Tetragonal CaSnTe2 from first principles

The starting structure is a calculated one from the Alexandria database (agm005671858).

Structure relaxed by r2SCAN in the program VASP. Also run on that structure: the hybrid HSE06 (PySCF). Relaxed separately: PBEsol (Quantum ESPRESSO).

Computing times, on virtual CPUs of a shared Intel Xeon server
Method | k-points | One run
r2SCAN (VASP) | 6×6×5 | not given
r2SCAN (GPAW) | 6×6×5 | 81 s on 2 CPUs
PBEsol (Quantum ESPRESSO) | 6×6×5 | not given
revTPSS (VASP) | 6×6×5 | not given
r2SCAN0 (VASP) | 4×4×3 | not given
HSE06 (PySCF) | 4×4×3 | not given
One run is the wall time to compute the 4-atom cell from scratch, at fixed geometry with those k-points, plus any analysis of its bands, orbitals and charges, which differs between methods.

The HSE06 k-mesh misses a band edge, which was reached by a step of 0.46 eV along the r2SCAN bands. Spin-orbit coupling is left out of the properties listed below, though the crystal holds Te.

Property | Method and value
Band gap (eV) | r2SCAN gives 0.43, HSE06 gives 0.65, PBEsol gives 0.15
Formation energy (eV/atom) | r2SCAN gives −1.090, PBEsol gives −0.971
Volume per atom (Å³) | r2SCAN gives 32.59, PBEsol gives 31.18
Bulk modulus (GPa) | PBEsol gives 45
Harmonic-mean electron mass (m_e) | r2SCAN gives 0.112
Harmonic-mean hole mass (m_e) | r2SCAN gives 0.05

In r2SCAN the gap is direct; the valence edge is mainly Sn s and Te p; the conduction edge is mainly Sn p and Te s. r2SCAN0 typically makes a semiconductor's gap 0.7 eV too wide. The hybrid r2SCAN0 in the program VASP disagrees on the band gap, giving 1.28 eV.

At 0 K, PBEsol finds no imaginary vibration at the zone centre, though the machine-learned potential PET-OMat-S finds it unstable, with imaginary vibration at the zone centre (down to 29i cm⁻¹).

The crystal is tetragonal, P4/mmm (No. 123), with a = 4.519 Å, c = 6.384 Å. Its sites are Ca 1a (0, 0, 0); Sn 1d (1/2, 1/2, 1/2); Te 1b (0, 0, 1/2), 1c (1/2, 1/2, 0). Ca has 6 Te at 3.19 to 3.20 Å; Sn has 6 Te at 3.19 to 3.20 Å.